Crystal record: NbMo3 (P21/m)

This crystal was built from WMo3 (P21/m; itself made from Mo by substitution) by replacing W by Nb.

The geometry is from r2SCAN (VASP, 450 eV cutoff) under symmetry constraints. Single-point runs followed with LDA (GPAW). Values from PBEsol (VASP) and the machine-learned potential PET-OMat-S follow a separate relaxation.

Computing times, on virtual CPUs of a shared Intel Xeon server
Method | k-points | One run
r2SCAN (VASP) | 8×15×4 | not given
r2SCAN (GPAW) | 8×15×4 | 6 min on 8 CPUs
PBEsol (VASP) | 8×15×4 | not given
LDA (GPAW) | 8×15×4 | 2.8 min on 8 CPUs
rSCAN (VASP) | 8×15×4 | not given
PET-OMat-S | n/a | under 1 s on 1 CPU
One run is the wall time to compute the 8-atom cell from scratch, at fixed geometry with those k-points, plus any analysis of its bands, orbitals and charges, which differs between methods.

A machine-learned potential finds that this structure, once disturbed, distorts and gains at least 325 meV per atom. The density of states is a broadened average over interpolated bands, and can be 20% or more from the value at the Fermi level itself.

The crystal is monoclinic (P21/m). Its primitive cell in fractional coordinates:
a, b, c = 5.28, 2.645, 9.495 Å; α, β, γ = 90°, 90.37°, 90°
Mo 0.8749 0.75 0.6228
Mo 0.1263 0.25 0.8726
Mo 0.8737 0.75 0.1274
Mo 0.1251 0.25 0.3772
Mo 0.626 0.25 0.3773
Mo 0.374 0.75 0.6227
Nb 0.373 0.75 0.1273
Nb 0.627 0.25 0.8727

Formation energy (eV/atom): r2SCAN gives 0.262, PBEsol gives 0.267, PET-OMat-S gives 0.273
Volume per atom (Å³): r2SCAN gives 16.57, PBEsol gives 16.18, PET-OMat-S gives 16.75
Density of states at E_F (states/eV per atom): r2SCAN gives 0.65, PBEsol gives 0.75, LDA gives 0.77

It has no band gap in r2SCAN, and the states at the Fermi level are mainly Mo d.

At 0 K, PET-OMat-S finds it unstable, with imaginary vibration at the zone centre (down to 90i cm⁻¹). In r2SCAN it is unstable against its elements.